Relaxed structures: C8H26Al2N4

Biaxial strain was applied to C8H26Al2N4 in the (001) plane. Positive strain is tensile. The atoms and the rest of the lattice relaxed, so that the only stress is the imposed one.

C8H26Al2N4 (P-1), relaxed in r2SCAN+D3(BJ)-ATM (our DFT code):
{"group": "P-1", "cell": {"a": 6.096, "b": 6.82, "c": 8.526, "alpha": 81.43, "beta": 74.02, "gamma": 77.34}, "sites": [["Al", "2i", 0.4553, 0.9113, 0.8759], ["C", "2i", 0.0921, 0.2496, 0.3327], ["C", "2i", 0.2902, 0.339, 0.894], ["C", "2i", 0.2964, 0.7571, 0.2086], ["C", "2i", 0.4218, 0.2551, 0.4276], ["H", "2i", 0.0178, 0.1559, 0.4432], ["H", "2i", 0.0184, 0.408, 0.3571], ["H", "2i", 0.0273, 0.2184, 0.2336], ["H", "2i", 0.1312, 0.292, 0.9694], ["H", "2i", 0.1393, 0.8631, 0.1942], ["H", "2i", 0.192, 0.9181, 0.8784], ["H", "2i", 0.2754, 0.369, 0.7673], ["H", "2i", 0.2818, 0.6069, 0.1868], ["H", "2i", 0.3047, 0.4805, 0.933], ["H", "2i", 0.307, 0.7514, 0.3352], ["H", "2i", 0.3595, 0.4138, 0.4536], ["H", "2i", 0.3596, 0.1618, 0.542], ["H", "2i", 0.3887, 0.774, 0.6007], ["N", "2i", 0.3425, 0.2113, 0.294], ["N", "2i", 0.4944, 0.1803, 0.9065]]}

C8H26Al2N4 (P-1), -1% biaxial strain in the (001) plane, relaxed in HSE06+D3 (VASP):
{"group": "P-1", "cell": {"a": 6.013, "b": 6.765, "c": 8.576, "alpha": 82.06, "beta": 73.65, "gamma": 77.44}, "sites": [["Al", "2i", 0.4566, 0.9106, 0.8758], ["C", "2i", 0.0853, 0.2505, 0.3349], ["C", "2i", 0.2881, 0.3384, 0.897], ["C", "2i", 0.2923, 0.7567, 0.2051], ["C", "2i", 0.4202, 0.2556, 0.4273], ["H", "2i", 0.0086, 0.1573, 0.4446], ["H", "2i", 0.0099, 0.41, 0.36], ["H", "2i", 0.0199, 0.2182, 0.2365], ["H", "2i", 0.1266, 0.2912, 0.9727], ["H", "2i", 0.1329, 0.8623, 0.1903], ["H", "2i", 0.1896, 0.918, 0.8789], ["H", "2i", 0.2724, 0.3668, 0.7715], ["H", "2i", 0.2781, 0.6048, 0.1837], ["H", "2i", 0.2995, 0.7531, 0.3314], ["H", "2i", 0.3003, 0.4824, 0.9357], ["H", "2i", 0.3538, 0.1656, 0.5418], ["H", "2i", 0.3621, 0.4163, 0.4527], ["H", "2i", 0.3874, 0.7779, 0.601], ["N", "2i", 0.3386, 0.2111, 0.2957], ["N", "2i", 0.4956, 0.1813, 0.9082]]}

C8H26Al2N4 (P-1), -1% biaxial strain in the (001) plane, relaxed in rVV10 (our DFT code):
{"group": "P-1", "cell": {"a": 5.986, "b": 6.753, "c": 8.574, "alpha": 81.71, "beta": 73.89, "gamma": 77.29}, "sites": [["Al", "2i", 0.4534, 0.9108, 0.8738], ["C", "2i", 0.0818, 0.2505, 0.3359], ["C", "2i", 0.2836, 0.3446, 0.8971], ["C", "2i", 0.2906, 0.7519, 0.2076], ["C", "2i", 0.4185, 0.2551, 0.4337], ["H", "2i", 0.004, 0.1569, 0.4468], ["H", "2i", 0.005, 0.4119, 0.3596], ["H", "2i", 0.018, 0.2166, 0.2362], ["H", "2i", 0.1215, 0.2968, 0.9743], ["H", "2i", 0.1293, 0.8589, 0.1927], ["H", "2i", 0.1841, 0.9191, 0.8765], ["H", "2i", 0.266, 0.3741, 0.7709], ["H", "2i", 0.2775, 0.5984, 0.186], ["H", "2i", 0.2981, 0.4891, 0.9357], ["H", "2i", 0.3005, 0.7476, 0.3344], ["H", "2i", 0.351, 0.1622, 0.5481], ["H", "2i", 0.3562, 0.4169, 0.4597], ["H", "2i", 0.3873, 0.7771, 0.5932], ["N", "2i", 0.3387, 0.2111, 0.2988], ["N", "2i", 0.4948, 0.184, 0.9079]]}

C8H26Al2N4 (P-1), -1% biaxial strain in the (001) plane, relaxed in r2SCAN+D3(BJ) (our DFT code):
{"group": "P-1", "cell": {"a": 5.999, "b": 6.718, "c": 8.535, "alpha": 81.74, "beta": 73.91, "gamma": 77.44}, "sites": [["Al", "2i", 0.454, 0.9109, 0.8756], ["C", "2i", 0.0867, 0.2507, 0.335], ["C", "2i", 0.287, 0.3435, 0.8964], ["C", "2i", 0.2932, 0.7543, 0.2082], ["C", "2i", 0.4213, 0.2551, 0.4301], ["H", "2i", 0.0104, 0.1563, 0.4451], ["H", "2i", 0.0123, 0.4114, 0.3601], ["H", "2i", 0.0212, 0.2191, 0.2358], ["H", "2i", 0.1253, 0.2964, 0.9723], ["H", "2i", 0.1335, 0.861, 0.1935], ["H", "2i", 0.1865, 0.9182, 0.8787], ["H", "2i", 0.2714, 0.3734, 0.7702], ["H", "2i", 0.279, 0.601, 0.1877], ["H", "2i", 0.3021, 0.4873, 0.9353], ["H", "2i", 0.3042, 0.751, 0.3342], ["H", "2i", 0.356, 0.1619, 0.5443], ["H", "2i", 0.3593, 0.4163, 0.4561], ["H", "2i", 0.3862, 0.7759, 0.5976], ["N", "2i", 0.341, 0.2107, 0.2963], ["N", "2i", 0.4946, 0.183, 0.9078]]}

C8H26Al2N4 (P-1), -1% biaxial strain in the (001) plane, relaxed in r2SCAN+D3(BJ)-ATM (our DFT code):
{"group": "P-1", "cell": {"a": 6.036, "b": 6.752, "c": 8.563, "alpha": 81.79, "beta": 74.05, "gamma": 77.34}, "sites": [["Al", "2i", 0.4544, 0.9106, 0.8762], ["C", "2i", 0.0892, 0.2511, 0.3332], ["C", "2i", 0.2881, 0.3417, 0.8958], ["C", "2i", 0.2947, 0.7561, 0.2076], ["C", "2i", 0.4223, 0.2558, 0.4278], ["H", "2i", 0.014, 0.1574, 0.4431], ["H", "2i", 0.015, 0.4111, 0.358], ["H", "2i", 0.0237, 0.2192, 0.2346], ["H", "2i", 0.1275, 0.2951, 0.9713], ["H", "2i", 0.1359, 0.8621, 0.1924], ["H", "2i", 0.1885, 0.9181, 0.8789], ["H", "2i", 0.2726, 0.371, 0.7699], ["H", "2i", 0.281, 0.6033, 0.1874], ["H", "2i", 0.3029, 0.4849, 0.9345], ["H", "2i", 0.3054, 0.7535, 0.3332], ["H", "2i", 0.3585, 0.1628, 0.5415], ["H", "2i", 0.3599, 0.4162, 0.454], ["H", "2i", 0.3864, 0.7746, 0.6001], ["N", "2i", 0.342, 0.2114, 0.2946], ["N", "2i", 0.4946, 0.1818, 0.9077]]}

C8H26Al2N4 (P-1), +1% biaxial strain in the (001) plane, relaxed in HSE06+D3 (VASP):
{"group": "P-1", "cell": {"a": 6.135, "b": 6.901, "c": 8.505, "alpha": 81.33, "beta": 73.21, "gamma": 77.44}, "sites": [["Al", "2i", 0.459, 0.9129, 0.8747], ["C", "2i", 0.0882, 0.2464, 0.3343], ["C", "2i", 0.2926, 0.3333, 0.8955], ["C", "2i", 0.2951, 0.7574, 0.2074], ["C", "2i", 0.4146, 0.2527, 0.4289], ["H", "2i", 0.0111, 0.1552, 0.446], ["H", "2i", 0.0138, 0.4031, 0.3575], ["H", "2i", 0.0263, 0.2139, 0.2349], ["H", "2i", 0.1332, 0.2844, 0.9694], ["H", "2i", 0.1388, 0.8614, 0.1933], ["H", "2i", 0.1973, 0.9196, 0.8773], ["H", "2i", 0.2808, 0.3665, 0.7681], ["H", "2i", 0.2815, 0.6094, 0.1839], ["H", "2i", 0.3011, 0.7498, 0.3355], ["H", "2i", 0.3022, 0.4723, 0.9385], ["H", "2i", 0.3488, 0.1636, 0.5453], ["H", "2i", 0.3563, 0.4103, 0.4534], ["H", "2i", 0.3965, 0.7786, 0.5996], ["N", "2i", 0.3369, 0.2085, 0.2959], ["N", "2i", 0.4961, 0.1788, 0.9062]]}

C8H26Al2N4 (P-1), +1% biaxial strain in the (001) plane, relaxed in rVV10 (our DFT code):
{"group": "P-1", "cell": {"a": 6.108, "b": 6.889, "c": 8.489, "alpha": 80.89, "beta": 73.72, "gamma": 77.29}, "sites": [["Al", "2i", 0.4556, 0.9127, 0.8728], ["C", "2i", 0.0862, 0.2478, 0.3342], ["C", "2i", 0.2879, 0.3394, 0.8944], ["C", "2i", 0.2945, 0.7526, 0.2102], ["C", "2i", 0.415, 0.2527, 0.4345], ["H", "2i", 0.0085, 0.1566, 0.4477], ["H", "2i", 0.011, 0.4065, 0.355], ["H", "2i", 0.0251, 0.2131, 0.2337], ["H", "2i", 0.1283, 0.2896, 0.9697], ["H", "2i", 0.1365, 0.8585, 0.1958], ["H", "2i", 0.1918, 0.92, 0.8745], ["H", "2i", 0.2737, 0.3737, 0.7661], ["H", "2i", 0.2813, 0.6035, 0.1861], ["H", "2i", 0.3, 0.4788, 0.9371], ["H", "2i", 0.3036, 0.7434, 0.3389], ["H", "2i", 0.3491, 0.1601, 0.5507], ["H", "2i", 0.3527, 0.4111, 0.4598], ["H", "2i", 0.3945, 0.7773, 0.5925], ["N", "2i", 0.3381, 0.2097, 0.298], ["N", "2i", 0.4949, 0.1814, 0.9053]]}

C8H26Al2N4 (P-1), +1% biaxial strain in the (001) plane, relaxed in r2SCAN+D3(BJ) (our DFT code):
{"group": "P-1", "cell": {"a": 6.12, "b": 6.853, "c": 8.463, "alpha": 80.97, "beta": 73.63, "gamma": 77.44}, "sites": [["Al", "2i", 0.4561, 0.9129, 0.8747], ["C", "2i", 0.0909, 0.2473, 0.334], ["C", "2i", 0.2919, 0.3385, 0.8941], ["C", "2i", 0.2961, 0.7556, 0.2107], ["C", "2i", 0.4178, 0.2523, 0.4309], ["H", "2i", 0.0147, 0.1558, 0.4469], ["H", "2i", 0.0178, 0.4055, 0.3561], ["H", "2i", 0.028, 0.2144, 0.2345], ["H", "2i", 0.1325, 0.2901, 0.9687], ["H", "2i", 0.1397, 0.8614, 0.1969], ["H", "2i", 0.1939, 0.9195, 0.8771], ["H", "2i", 0.2793, 0.3723, 0.766], ["H", "2i", 0.2813, 0.6067, 0.1878], ["H", "2i", 0.3053, 0.4775, 0.9363], ["H", "2i", 0.3065, 0.7473, 0.3384], ["H", "2i", 0.3537, 0.1598, 0.547], ["H", "2i", 0.3558, 0.4103, 0.4562], ["H", "2i", 0.3933, 0.7765, 0.5971], ["N", "2i", 0.3404, 0.2086, 0.2959], ["N", "2i", 0.4952, 0.1803, 0.9055]]}

C8H26Al2N4 (P-1), +1% biaxial strain in the (001) plane, relaxed in r2SCAN+D3(BJ)-ATM (our DFT code):
{"group": "P-1", "cell": {"a": 6.159, "b": 6.888, "c": 8.49, "alpha": 81.03, "beta": 73.75, "gamma": 77.34}, "sites": [["Al", "2i", 0.4566, 0.913, 0.875], ["C", "2i", 0.093, 0.2472, 0.3324], ["C", "2i", 0.2934, 0.3367, 0.8937], ["C", "2i", 0.2972, 0.7572, 0.2099], ["C", "2i", 0.4179, 0.2526, 0.4291], ["H", "2i", 0.0177, 0.1564, 0.445], ["H", "2i", 0.02, 0.4047, 0.3541], ["H", "2i", 0.0304, 0.214, 0.2333], ["H", "2i", 0.1351, 0.2889, 0.9678], ["H", "2i", 0.1417, 0.8623, 0.1956], ["H", "2i", 0.1961, 0.9201, 0.8768], ["H", "2i", 0.2809, 0.37, 0.7659], ["H", "2i", 0.283, 0.6089, 0.1871], ["H", "2i", 0.3066, 0.4752, 0.9356], ["H", "2i", 0.3072, 0.7494, 0.3373], ["H", "2i", 0.3549, 0.1606, 0.5447], ["H", "2i", 0.3559, 0.4098, 0.4543], ["H", "2i", 0.3944, 0.776, 0.5988], ["N", "2i", 0.341, 0.2087, 0.2946], ["N", "2i", 0.4955, 0.1792, 0.9055]]}

C8H26Al2N4 (P-1), +2% biaxial strain in the (001) plane, relaxed in HSE06+D3 (VASP):
{"group": "P-1", "cell": {"a": 6.196, "b": 6.969, "c": 8.467, "alpha": 80.96, "beta": 73.39, "gamma": 77.44}, "sites": [["Al", "2i", 0.4587, 0.914, 0.8746], ["C", "2i", 0.0937, 0.2459, 0.333], ["C", "2i", 0.2956, 0.7596, 0.2088], ["C", "2i", 0.2968, 0.3315, 0.893], ["C", "2i", 0.4177, 0.2523, 0.4276], ["H", "2i", 0.0178, 0.1559, 0.4459], ["H", "2i", 0.0206, 0.4014, 0.3547], ["H", "2i", 0.0318, 0.2131, 0.2336], ["H", "2i", 0.1385, 0.2831, 0.9662], ["H", "2i", 0.1415, 0.8636, 0.1941], ["H", "2i", 0.1995, 0.9216, 0.8764], ["H", "2i", 0.2811, 0.6138, 0.1846], ["H", "2i", 0.2859, 0.3661, 0.7647], ["H", "2i", 0.3014, 0.7503, 0.3376], ["H", "2i", 0.307, 0.4681, 0.9369], ["H", "2i", 0.3538, 0.1635, 0.5449], ["H", "2i", 0.3598, 0.4084, 0.4516], ["H", "2i", 0.3954, 0.778, 0.6013], ["N", "2i", 0.3398, 0.2084, 0.2946], ["N", "2i", 0.4972, 0.1772, 0.9046]]}

C8H26Al2N4 (P-1), +2% biaxial strain in the (001) plane, relaxed in rVV10 (our DFT code):
{"group": "P-1", "cell": {"a": 6.168, "b": 6.958, "c": 8.462, "alpha": 80.46, "beta": 73.41, "gamma": 77.29}, "sites": [["Al", "2i", 0.4573, 0.914, 0.8722], ["C", "2i", 0.0864, 0.2456, 0.3333], ["C", "2i", 0.2906, 0.3369, 0.8936], ["C", "2i", 0.2953, 0.7527, 0.2113], ["C", "2i", 0.4101, 0.2509, 0.4352], ["H", "2i", 0.0078, 0.1557, 0.4479], ["H", "2i", 0.0118, 0.4031, 0.3525], ["H", "2i", 0.0274, 0.2106, 0.2324], ["H", "2i", 0.1319, 0.286, 0.9676], ["H", "2i", 0.1388, 0.858, 0.1974], ["H", "2i", 0.1962, 0.9208, 0.8734], ["H", "2i", 0.2788, 0.3738, 0.7643], ["H", "2i", 0.2822, 0.6058, 0.1859], ["H", "2i", 0.3009, 0.4736, 0.9387], ["H", "2i", 0.3037, 0.741, 0.3408], ["H", "2i", 0.3437, 0.1591, 0.5525], ["H", "2i", 0.3481, 0.4079, 0.4597], ["H", "2i", 0.4011, 0.7784, 0.5914], ["N", "2i", 0.3361, 0.2079, 0.298], ["N", "2i", 0.4956, 0.1802, 0.9043]]}

C8H26Al2N4 (P-1), +2% biaxial strain in the (001) plane, relaxed in r2SCAN+D3(BJ) (our DFT code):
{"group": "P-1", "cell": {"a": 6.181, "b": 6.921, "c": 8.428, "alpha": 80.6, "beta": 73.8, "gamma": 77.44}, "sites": [["Al", "2i", 0.4561, 0.9137, 0.8747], ["C", "2i", 0.0956, 0.2472, 0.3321], ["C", "2i", 0.2959, 0.3363, 0.8915], ["C", "2i", 0.2966, 0.7579, 0.2121], ["C", "2i", 0.4198, 0.252, 0.4295], ["H", "2i", 0.0205, 0.1565, 0.446], ["H", "2i", 0.0236, 0.4039, 0.3531], ["H", "2i", 0.033, 0.2143, 0.2325], ["H", "2i", 0.1377, 0.288, 0.9649], ["H", "2i", 0.1426, 0.8637, 0.1977], ["H", "2i", 0.1966, 0.9209, 0.8762], ["H", "2i", 0.2808, 0.6113, 0.1884], ["H", "2i", 0.2847, 0.3722, 0.7625], ["H", "2i", 0.3068, 0.7478, 0.3406], ["H", "2i", 0.3092, 0.4727, 0.9353], ["H", "2i", 0.357, 0.16, 0.5464], ["H", "2i", 0.3587, 0.4085, 0.4542], ["H", "2i", 0.3933, 0.7763, 0.5987], ["N", "2i", 0.3426, 0.209, 0.2943], ["N", "2i", 0.4962, 0.1785, 0.9037]]}

C8H26Al2N4 (P-1), +2% biaxial strain in the (001) plane, relaxed in r2SCAN+D3(BJ)-ATM (our DFT code):
{"group": "P-1", "cell": {"a": 6.22, "b": 6.956, "c": 8.454, "alpha": 80.65, "beta": 73.83, "gamma": 77.35}, "sites": [["Al", "2i", 0.4569, 0.9141, 0.8747], ["C", "2i", 0.0971, 0.2458, 0.3315], ["C", "2i", 0.2973, 0.3346, 0.8917], ["C", "2i", 0.2977, 0.7589, 0.2111], ["C", "2i", 0.4192, 0.2517, 0.4283], ["H", "2i", 0.0229, 0.1559, 0.4453], ["H", "2i", 0.0249, 0.4019, 0.3521], ["H", "2i", 0.0349, 0.2124, 0.2324], ["H", "2i", 0.1401, 0.2871, 0.9653], ["H", "2i", 0.1444, 0.864, 0.1966], ["H", "2i", 0.1989, 0.9218, 0.8758], ["H", "2i", 0.2827, 0.6129, 0.1875], ["H", "2i", 0.2856, 0.3696, 0.7631], ["H", "2i", 0.3075, 0.7491, 0.3394], ["H", "2i", 0.3106, 0.4707, 0.9348], ["H", "2i", 0.3575, 0.1602, 0.5449], ["H", "2i", 0.3578, 0.4075, 0.4529], ["H", "2i", 0.395, 0.7761, 0.5998], ["N", "2i", 0.3426, 0.2082, 0.2937], ["N", "2i", 0.4966, 0.1777, 0.904]]}

C8H26Al2N4 (P-1), +2% biaxial strain in the (001) plane, other dimensions held, relaxed in HSE06+D3 (VASP):
{"group": "P-1", "cell": {"a": 6.196, "b": 6.969, "c": 8.584, "alpha": 81.69, "beta": 73.04, "gamma": 77.44}, "sites": [["Al", "2i", 0.459, 0.9122, 0.8763], ["C", "2i", 0.0925, 0.2464, 0.3331], ["C", "2i", 0.2936, 0.329, 0.8969], ["C", "2i", 0.2977, 0.7606, 0.2065], ["C", "2i", 0.4175, 0.2545, 0.4241], ["H", "2i", 0.0169, 0.1571, 0.4443], ["H", "2i", 0.0184, 0.4018, 0.3559], ["H", "2i", 0.0305, 0.2128, 0.2354], ["H", "2i", 0.1357, 0.2809, 0.9706], ["H", "2i", 0.1424, 0.8629, 0.1931], ["H", "2i", 0.1993, 0.9187, 0.88], ["H", "2i", 0.2819, 0.3607, 0.7707], ["H", "2i", 0.2847, 0.6137, 0.1832], ["H", "2i", 0.303, 0.467, 0.9393], ["H", "2i", 0.3036, 0.7541, 0.3333], ["H", "2i", 0.3549, 0.166, 0.5394], ["H", "2i", 0.3583, 0.4104, 0.4493], ["H", "2i", 0.3951, 0.775, 0.6062], ["N", "2i", 0.3392, 0.2094, 0.2934], ["N", "2i", 0.4957, 0.1764, 0.9068]]}

C8H26Al2N4 (P-1), +2% biaxial strain in the (001) plane, other dimensions held, relaxed in rVV10 (our DFT code):
{"group": "P-1", "cell": {"a": 6.168, "b": 6.958, "c": 8.548, "alpha": 81.23, "beta": 73.5, "gamma": 77.29}, "sites": [["Al", "2i", 0.4571, 0.9123, 0.8735], ["C", "2i", 0.0871, 0.2463, 0.3332], ["C", "2i", 0.2883, 0.3347, 0.8963], ["C", "2i", 0.2975, 0.7547, 0.2092], ["C", "2i", 0.4123, 0.2532, 0.4322], ["H", "2i", 0.0099, 0.1574, 0.4464], ["H", "2i", 0.0119, 0.4038, 0.3531], ["H", "2i", 0.0273, 0.21, 0.2338], ["H", "2i", 0.1304, 0.2851, 0.9713], ["H", "2i", 0.1403, 0.8588, 0.196], ["H", "2i", 0.1957, 0.9184, 0.8756], ["H", "2i", 0.2743, 0.3677, 0.7689], ["H", "2i", 0.2853, 0.6068, 0.1848], ["H", "2i", 0.2992, 0.4732, 0.9389], ["H", "2i", 0.3068, 0.746, 0.3368], ["H", "2i", 0.3476, 0.162, 0.5477], ["H", "2i", 0.3495, 0.4102, 0.4577], ["H", "2i", 0.3988, 0.7756, 0.5952], ["N", "2i", 0.337, 0.209, 0.2969], ["N", "2i", 0.4944, 0.1792, 0.9061]]}

C8H26Al2N4 (P-1), +2% biaxial strain in the (001) plane, other dimensions held, relaxed in r2SCAN+D3(BJ) (our DFT code):
{"group": "P-1", "cell": {"a": 6.181, "b": 6.921, "c": 8.518, "alpha": 81.22, "beta": 73.61, "gamma": 77.44}, "sites": [["Al", "2i", 0.4563, 0.9125, 0.8759], ["C", "2i", 0.095, 0.2472, 0.3321], ["C", "2i", 0.2933, 0.3341, 0.8947], ["C", "2i", 0.2986, 0.7587, 0.2101], ["C", "2i", 0.4195, 0.2536, 0.4271], ["H", "2i", 0.0201, 0.158, 0.445], ["H", "2i", 0.0223, 0.4041, 0.3529], ["H", "2i", 0.0324, 0.2125, 0.234], ["H", "2i", 0.1357, 0.2864, 0.969], ["H", "2i", 0.1434, 0.863, 0.1967], ["H", "2i", 0.1964, 0.9189, 0.8787], ["H", "2i", 0.2807, 0.3669, 0.7675], ["H", "2i", 0.2842, 0.6111, 0.1873], ["H", "2i", 0.3064, 0.4721, 0.9365], ["H", "2i", 0.3091, 0.7511, 0.3369], ["H", "2i", 0.3575, 0.41, 0.4527], ["H", "2i", 0.3575, 0.1621, 0.5425], ["H", "2i", 0.3933, 0.7742, 0.6016], ["N", "2i", 0.3423, 0.2092, 0.2936], ["N", "2i", 0.4951, 0.1779, 0.9057]]}

C8H26Al2N4 (P-1), +2% biaxial strain in the (001) plane, other dimensions held, relaxed in r2SCAN+D3(BJ)-ATM (our DFT code):
{"group": "P-1", "cell": {"a": 6.22, "b": 6.956, "c": 8.54, "alpha": 81.3, "beta": 73.73, "gamma": 77.34}, "sites": [["Al", "2i", 0.457, 0.9126, 0.8761], ["C", "2i", 0.0968, 0.2464, 0.3312], ["C", "2i", 0.2945, 0.3324, 0.8945], ["C", "2i", 0.3, 0.76, 0.2092], ["C", "2i", 0.4195, 0.2537, 0.4257], ["H", "2i", 0.0231, 0.1575, 0.4436], ["H", "2i", 0.0239, 0.4026, 0.3521], ["H", "2i", 0.0345, 0.2117, 0.2334], ["H", "2i", 0.138, 0.2852, 0.9687], ["H", "2i", 0.1456, 0.8637, 0.1955], ["H", "2i", 0.1988, 0.9192, 0.8783], ["H", "2i", 0.2816, 0.3642, 0.7677], ["H", "2i", 0.2863, 0.613, 0.1863], ["H", "2i", 0.3074, 0.4699, 0.9359], ["H", "2i", 0.3102, 0.7528, 0.3357], ["H", "2i", 0.3571, 0.4094, 0.4512], ["H", "2i", 0.3587, 0.1627, 0.5407], ["H", "2i", 0.3945, 0.7735, 0.6031], ["N", "2i", 0.3426, 0.209, 0.2926], ["N", "2i", 0.4952, 0.1769, 0.9058]]}
